Relaxed structures: Mn3N2

In Mn3N2, one Mn atom in 24 (5-fold site) was replaced by As or Pt. All runs used one cell of 40 atoms, in which the atoms and the lattice relaxed.

Mn3N2 (I4/mmm), spin-polarized, relaxed in r2SCAN:
{"group": "I4/mmm", "cell": {"a": 2.955, "c": 12.073}, "sites": [["Mn", "2a", 0, 0, 0], ["Mn", "4e", 0, 0, 0.3338], ["N", "4e", 0, 0, 0.1604]]}

Mn3N2 (I4/mmm), spin-polarized, relaxed in r2SCAN+rVV10:
{"group": "I4/mmm", "cell": {"a": 2.941, "c": 12.033}, "sites": [["Mn", "2a", 0, 0, 0], ["Mn", "4e", 0, 0, 0.3342], ["N", "4e", 0, 0, 0.1607]]}

As substituting for Mn (5-fold site) in Mn3N2 (I4/mmm), 1 in 24, spin-polarized, relaxed in r2SCAN:
{"group": "I4mm", "cell": {"a": 5.962, "c": 24.128}, "sites": [["As", "2a", 0, 0, 0.7789], ["Mn", "2a", 0, 0, 0.0017], ["Mn", "2a", 0, 0, 0.1671], ["Mn", "2a", 0, 0, 0.3372], ["Mn", "2a", 0, 0, 0.5014], ["Mn", "2a", 0, 0, 0.6697], ["Mn", "4b", 0, 0.5, 0.001], ["Mn", "4b", 0, 0.5, 0.1679], ["Mn", "4b", 0, 0.5, 0.3353], ["Mn", "8c", 0.2318, 0.2318, 0.2518], ["Mn", "8c", 0.2454, 0.2454, 0.9165], ["Mn", "8c", 0.2498, 0.2498, 0.5842], ["N", "2a", 0, 0, 0.082], ["N", "2a", 0, 0, 0.4213], ["N", "2a", 0, 0, 0.5815], ["N", "2a", 0, 0, 0.9234], ["N", "4b", 0, 0.5, 0.0814], ["N", "4b", 0, 0.5, 0.4206], ["N", "8c", 0.2306, 0.2306, 0.3324], ["N", "8c", 0.2461, 0.2461, 0.1709]]}

As substituting for Mn (5-fold site) in Mn3N2 (I4/mmm), 1 in 24, spin-polarized, relaxed in PBEsol:
{"group": "I4mm", "cell": {"a": 5.664, "c": 23.228}, "sites": [["As", "2a", 0, 0, 0.7763], ["Mn", "2a", 0, 0, 0.0005], ["Mn", "2a", 0, 0, 0.1678], ["Mn", "2a", 0, 0, 0.3297], ["Mn", "2a", 0, 0, 0.4988], ["Mn", "2a", 0, 0, 0.6665], ["Mn", "4b", 0, 0.5, 0.0023], ["Mn", "4b", 0, 0.5, 0.1742], ["Mn", "4b", 0, 0.5, 0.3355], ["Mn", "8c", 0.2202, 0.2202, 0.252], ["Mn", "8c", 0.2452, 0.2452, 0.9191], ["Mn", "8c", 0.2498, 0.2498, 0.0813], ["N", "2a", 0, 0, 0.0816], ["N", "2a", 0, 0, 0.4178], ["N", "2a", 0, 0, 0.579], ["N", "2a", 0, 0, 0.9213], ["N", "4b", 0, 0.5, 0.084], ["N", "4b", 0, 0.5, 0.4218], ["N", "8c", 0.2396, 0.2396, 0.3337], ["N", "8c", 0.2484, 0.2484, 0.1702]]}

As substituting for Mn (5-fold site) in Mn3N2 (I4/mmm), 1 in 24, spin-polarized, relaxed in r2SCAN+rVV10:
{"group": "I4mm", "cell": {"a": 5.931, "c": 24.047}, "sites": [["As", "2a", 0, 0, 0.7796], ["Mn", "2a", 0, 0, 0.0016], ["Mn", "2a", 0, 0, 0.1672], ["Mn", "2a", 0, 0, 0.3367], ["Mn", "2a", 0, 0, 0.5013], ["Mn", "2a", 0, 0, 0.6697], ["Mn", "4b", 0, 0.5, 0.001], ["Mn", "4b", 0, 0.5, 0.1682], ["Mn", "4b", 0, 0.5, 0.3351], ["Mn", "8c", 0.2318, 0.2318, 0.2516], ["Mn", "8c", 0.2455, 0.2455, 0.9168], ["Mn", "8c", 0.2498, 0.2498, 0.5841], ["N", "2a", 0, 0, 0.082], ["N", "2a", 0, 0, 0.4212], ["N", "2a", 0, 0, 0.5816], ["N", "2a", 0, 0, 0.9231], ["N", "4b", 0, 0.5, 0.0815], ["N", "4b", 0, 0.5, 0.4206], ["N", "8c", 0.2315, 0.2315, 0.3325], ["N", "8c", 0.2463, 0.2463, 0.1707]]}

Pt substituting for Mn (5-fold site) in Mn3N2 (I4/mmm), 1 in 24, spin-polarized, relaxed in r2SCAN:
{"group": "I4mm", "cell": {"a": 5.957, "c": 24.154}, "sites": [["Mn", "2a", 0, 0, 0.0017], ["Mn", "2a", 0, 0, 0.1678], ["Mn", "2a", 0, 0, 0.3365], ["Mn", "2a", 0, 0, 0.5012], ["Mn", "2a", 0, 0, 0.671], ["Mn", "4b", 0, 0.5, 0.0007], ["Mn", "4b", 0, 0.5, 0.167], ["Mn", "4b", 0, 0.5, 0.3351], ["Mn", "8c", 0.2321, 0.2321, 0.2511], ["Mn", "8c", 0.2464, 0.2464, 0.9168], ["Mn", "8c", 0.2499, 0.2499, 0.5839], ["N", "2a", 0, 0, 0.0818], ["N", "2a", 0, 0, 0.421], ["N", "2a", 0, 0, 0.5816], ["N", "2a", 0, 0, 0.9232], ["N", "4b", 0, 0.5, 0.0809], ["N", "4b", 0, 0.5, 0.4205], ["N", "8c", 0.234, 0.234, 0.3316], ["N", "8c", 0.2434, 0.2434, 0.1705], ["Pt", "2a", 0, 0, 0.7902]]}

Pt substituting for Mn (5-fold site) in Mn3N2 (I4/mmm), 1 in 24, spin-polarized, relaxed in PBEsol:
{"group": "I4mm", "cell": {"a": 5.678, "c": 23.121}, "sites": [["Mn", "2a", 0, 0, 0.0001], ["Mn", "2a", 0, 0, 0.1658], ["Mn", "2a", 0, 0, 0.3326], ["Mn", "2a", 0, 0, 0.4994], ["Mn", "2a", 0, 0, 0.6659], ["Mn", "4b", 0, 0.5, 0.0024], ["Mn", "4b", 0, 0.5, 0.1747], ["Mn", "4b", 0, 0.5, 0.335], ["Mn", "8c", 0.2079, 0.2079, 0.2513], ["Mn", "8c", 0.2454, 0.2454, 0.9169], ["Mn", "8c", 0.2495, 0.2495, 0.0833], ["N", "2a", 0, 0, 0.081], ["N", "2a", 0, 0, 0.4183], ["N", "2a", 0, 0, 0.5802], ["N", "2a", 0, 0, 0.9208], ["N", "4b", 0, 0.5, 0.0844], ["N", "4b", 0, 0.5, 0.4216], ["N", "8c", 0.2447, 0.2447, 0.3312], ["N", "8c", 0.2498, 0.2498, 0.6715], ["Pt", "2a", 0, 0, 0.7829]]}

Pt substituting for Mn (5-fold site) in Mn3N2 (I4/mmm), 1 in 24, spin-polarized, relaxed in r2SCAN+rVV10:
{"group": "I4mm", "cell": {"a": 5.932, "c": 24.062}, "sites": [["Mn", "2a", 0, 0, 0.0016], ["Mn", "2a", 0, 0, 0.168], ["Mn", "2a", 0, 0, 0.3364], ["Mn", "2a", 0, 0, 0.5012], ["Mn", "2a", 0, 0, 0.6712], ["Mn", "4b", 0, 0.5, 0.0008], ["Mn", "4b", 0, 0.5, 0.1672], ["Mn", "4b", 0, 0.5, 0.335], ["Mn", "8c", 0.2316, 0.2316, 0.251], ["Mn", "8c", 0.2464, 0.2464, 0.917], ["Mn", "8c", 0.2498, 0.2498, 0.5837], ["N", "2a", 0, 0, 0.0819], ["N", "2a", 0, 0, 0.4209], ["N", "2a", 0, 0, 0.5817], ["N", "2a", 0, 0, 0.9229], ["N", "4b", 0, 0.5, 0.081], ["N", "4b", 0, 0.5, 0.4204], ["N", "8c", 0.2346, 0.2346, 0.3318], ["N", "8c", 0.2437, 0.2437, 0.1703], ["Pt", "2a", 0, 0, 0.7903]]}
